Crystal record: NbWAl (I4mm)

This crystal was modelled from VWAl (I4mm) by replacing V by Nb.

Method
The geometry is from r2SCAN (500 eV cutoff) under symmetry constraints. Values from PBEsol follow a separate relaxation.

Computing times, on virtual CPUs of a shared AMD EPYC server
Method | k-points | One run
r2SCAN | 11×11×11 | 37 s on 1 CPU
PBEsol | 11×11×11 | 18 s on 1 CPU
r2SCAN+SOC | 11×11×11 | 62 s on 1 CPU
HSE06 | 9×9×9 | 55 s on 2 CPUs
PBEsol+DMFT (w2dynamics) | 18×18×18 | not given
One run is the wall time to compute the 3-atom cell from scratch, at fixed geometry with those k-points, plus any analysis of its bands, orbitals and charges, which differs between methods. DMFT's k-points and times are for primitive cells, which can have fewer atoms, and one run covers its bands and all the iterations of its loop.

The plasma energy is the unscreened one, from the bands' slopes on the Fermi surface, which was sampled on a fine grid of its own, and not on the k-mesh. It is not the plasmon's energy, which is shifted by transitions between bands. Among metals that have been measured, Drude fits to optical data mostly come within 10% of such values for simple and noble metals. They are up to about 40% lower for transition metals and their compounds, and lower still for strongly correlated ones. The mean over directions is a root mean square. Spin-orbit coupling can matter with W: in tests on metals with 5d elements, it lowered the plasma energy by 5% typically and 17% at most. The resistivity is only the part that phonons cause in a perfect, ordered crystal, by the Boltzmann equation with harmonic phonons and no thermal expansion. In tests, half of 74 compounds measured 1.1 to 2 times r2SCAN's value, or 1.2 to 2.1 times PBEsol's, in part from their defects. A quarter measured more, carbides often several times as much, and a few about a third less than was computed. Spin-orbit coupling is left out, and can matter with W: in tests with Ta, W, Re, Ir and Pt, leaving it out put the resistivity 4 to 36% low. The mean over directions is the inverse of the mean conductivity, and is near a polycrystal's value.

Properties
Method | Formation energy (eV/atom) | Volume per atom (Å³) | Resistivity from phonons at 300 K (mean over directions), in μΩ cm | Drude plasma energy (mean over directions), in eV
r2SCAN | −0.115 | 16.50 | 33.7 | 3.62
PBEsol | −0.078 | 16.24 | 34.1 | 3.76

It has no band gap in r2SCAN, and the states at the Fermi level are mainly Nb d and W d. It has none in HSE06 either. The machine-learned potential SevenNet-0 has no result, as it relaxes the parent to another structure. Dynamical mean-field theory (PBEsol+DMFT in w2dynamics; U = 3 eV and J = 0.48 eV on Nb d) describes the paramagnet at 600 K. Such results depend on U and J. The paramagnet is a Fermi liquid. It has a mass enhancement of 1.0 and no large unscreened d moment.

Stability
At 0 K, r2SCAN finds no imaginary vibration in a supercell of 192 atoms.

Structure
{"space_group": "I4mm (No. 107)", "abc_angstrom": [3.365, 3.365, 8.74], "angles": [90, 90, 90], "sites": [["Al", "2a", 0, 0, 0.32], ["Nb", "2a", 0, 0, 0.9972], ["W", "2a", 0, 0, 0.6547]]}